Relaxed structures: Ca2Pt3CuAs4

One point defect at a time was put into Ca2Pt3CuAs4: As vacancy (site 1 of 3); Cu-on-As antisite (site 1 of 3); As vacancy (site 3 of 3). The perfect cell has 30 atoms. Its lattice was held, and the atoms relaxed.

Ca2Pt3CuAs4 (P-4m2), relaxed in r2SCAN:
{"group": "P-4m2", "cell": {"a": 4.296, "c": 10.246}, "sites": [["As", "1c", 0.5, 0.5, 0.5], ["As", "1d", 0, 0, 0.5], ["As", "2g", 0, 0.5, 0.1335], ["Ca", "2g", 0, 0.5, 0.757], ["Cu", "1b", 0.5, 0.5, 0], ["Pt", "1a", 0, 0, 0], ["Pt", "2g", 0, 0.5, 0.3727]]}

Ca2Pt3CuAs4 (P-4m2), relaxed in PBEsol:
{"group": "P-4m2", "cell": {"a": 4.261, "c": 10.228}, "sites": [["As", "1c", 0.5, 0.5, 0.5], ["As", "1d", 0, 0, 0.5], ["As", "2g", 0, 0.5, 0.1326], ["Ca", "2g", 0, 0.5, 0.7576], ["Cu", "1b", 0.5, 0.5, 0], ["Pt", "1a", 0, 0, 0], ["Pt", "2g", 0, 0.5, 0.3707]]}

A neutral As vacancy (site 1 of 3) in Ca2Pt3CuAs4 (P-4m2), 30-atom cell, relaxed in r2SCAN:
{"group": "C222", "cell": {"a": 6.076, "b": 18.227, "c": 10.246}, "sites": [["As", "2c", 0, 0.5, 0.5], ["As", "4h", 0, 0.1568, 0.5], ["As", "4h", 0, 0.3335, 0.5], ["As", "4k", 0.25, 0.25, 0.8611], ["As", "8l", 0.25, 0.416, 0.1314], ["Ca", "4k", 0.25, 0.25, 0.2486], ["Ca", "8l", 0.2466, 0.0827, 0.7529], ["Cu", "2a", 0, 0, 0], ["Cu", "4g", 0, 0.3297, 0], ["Pt", "2b", 0, 0.5, 0], ["Pt", "4g", 0, 0.1683, 0], ["Pt", "4k", 0.25, 0.25, 0.6173], ["Pt", "8l", 0.2417, 0.4183, 0.3682]]}

A neutral As vacancy (site 1 of 3) in Ca2Pt3CuAs4 (P-4m2), 30-atom cell, relaxed in PBEsol:
{"group": "C222", "cell": {"a": 6.026, "b": 18.079, "c": 10.228}, "sites": [["As", "2c", 0, 0.5, 0.5], ["As", "4h", 0, 0.1582, 0.5], ["As", "4h", 0, 0.3341, 0.5], ["As", "4k", 0.25, 0.25, 0.8625], ["As", "8l", 0.2496, 0.0838, 0.1317], ["Ca", "4k", 0.25, 0.25, 0.2471], ["Ca", "8l", 0.2474, 0.0828, 0.754], ["Cu", "2a", 0, 0, 0], ["Cu", "4g", 0, 0.3308, 0], ["Pt", "2b", 0, 0.5, 0], ["Pt", "4g", 0, 0.168, 0], ["Pt", "4k", 0.25, 0.25, 0.6212], ["Pt", "8l", 0.2459, 0.4192, 0.3685]]}

A neutral Cu-on-As antisite (site 1 of 3) in Ca2Pt3CuAs4 (P-4m2), 30-atom cell, relaxed in r2SCAN:
{"group": "C222", "cell": {"a": 6.076, "b": 18.227, "c": 10.246}, "sites": [["As", "2c", 0, 0.5, 0.5], ["As", "4h", 0, 0.1586, 0.5], ["As", "4h", 0, 0.3328, 0.5], ["As", "4k", 0.25, 0.25, 0.8631], ["As", "8l", 0.2474, 0.4155, 0.1307], ["Ca", "4k", 0.25, 0.25, 0.2467], ["Ca", "8l", 0.2458, 0.0833, 0.7566], ["Cu", "2a", 0, 0, 0], ["Cu", "2d", 0, 0, 0.5], ["Cu", "4g", 0, 0.3297, 0], ["Pt", "2b", 0, 0.5, 0], ["Pt", "4g", 0, 0.1672, 0], ["Pt", "4k", 0.25, 0.25, 0.6215], ["Pt", "8l", 0.242, 0.4178, 0.3678]]}

A neutral Cu-on-As antisite (site 1 of 3) in Ca2Pt3CuAs4 (P-4m2), 30-atom cell, relaxed in PBEsol:
{"group": "C222", "cell": {"a": 6.026, "b": 18.079, "c": 10.228}, "sites": [["As", "2c", 0, 0.5, 0.5], ["As", "4h", 0, 0.1594, 0.5], ["As", "4h", 0, 0.333, 0.5], ["As", "4k", 0.25, 0.25, 0.864], ["As", "8l", 0.2475, 0.4154, 0.1303], ["Ca", "4k", 0.25, 0.25, 0.2453], ["Ca", "8l", 0.2452, 0.083, 0.7569], ["Cu", "2a", 0, 0, 0], ["Cu", "2d", 0, 0, 0.5], ["Cu", "4g", 0, 0.3304, 0], ["Pt", "2b", 0, 0.5, 0], ["Pt", "4g", 0, 0.1675, 0], ["Pt", "4k", 0.25, 0.25, 0.6245], ["Pt", "8l", 0.2429, 0.4178, 0.3667]]}

A neutral As vacancy (site 3 of 3) in Ca2Pt3CuAs4 (P-4m2), 30-atom cell, relaxed in r2SCAN:
29
Lattice="-4.2961 -4.2961 0 -8.5923 4.2961 0 0 0 -10.2455" pbc="T T T"
Cu -6.444 -2.148 -10.166
Pt -4.296 0 -10.163
As -10.74 0 -9.573
As -6.488 -0.026 -8.82
As -2.104 0.026 -8.82
Ca -8.592 2.148 -7.933
Ca -4.348 -2.102 -7.707
Ca -4.244 2.102 -7.707
Pt -10.74 0 -7.246
Pt -1.901 -0.233 -6.167
Pt -6.691 0.233 -6.167
As -10.726 1.661 -5.463
As -6.459 2.635 -5.463
As -6.444 -2.148 -5.208
As -4.296 0 -5.055
As -8.549 0.581 -4.34
As -8.636 3.715 -4.34
Pt -4.141 -2.338 -3.989
Pt -8.747 -1.958 -3.989
Ca -6.254 -0.136 -2.56
Ca -2.338 0.136 -2.56
Ca -10.74 0 -2.38
Pt -8.592 2.148 -2.332
As -4.316 -2.216 -1.38
As -8.573 -2.08 -1.38
Cu -2.043 -2.018 -0.309
Pt -8.415 0.285 -0.278
Cu -6.549 2.018 -0.309
Pt -8.77 4.011 -0.278

A neutral As vacancy (site 3 of 3) in Ca2Pt3CuAs4 (P-4m2), 30-atom cell, relaxed in PBEsol:
29
Lattice="-4.2612 -4.2612 0 -8.5223 4.2611 0 0 0 -10.2281" pbc="T T T"
Cu -6.392 -2.131 -10.175
Pt -4.261 0 -10.176
As -10.653 0 -9.504
As -6.432 -0.02 -8.827
As -2.09 0.02 -8.827
Ca -8.522 2.131 -7.879
Ca -4.306 -2.102 -7.742
Ca -4.216 2.102 -7.742
Pt -10.653 0 -7.168
Pt -1.982 -0.2 -6.26
Pt -6.541 0.2 -6.26
As -10.694 1.684 -5.406
As -6.351 2.577 -5.406
As -6.392 -2.131 -5.216
As -4.261 0 -5.027
As -8.451 0.61 -4.365
As -8.594 3.652 -4.365
Pt -4.179 -2.319 -3.929
Pt -8.604 -1.942 -3.929
Ca -6.212 -0.114 -2.533
Ca -2.31 0.114 -2.533
Ca -10.653 0 -2.392
Pt -8.522 2.131 -2.32
As -4.275 -2.205 -1.364
As -8.508 -2.056 -1.364
Pt -8.378 0.289 -0.257
Cu -6.524 2.03 -0.306
Cu -10.52 2.232 -0.306
Pt -8.667 3.972 -0.257
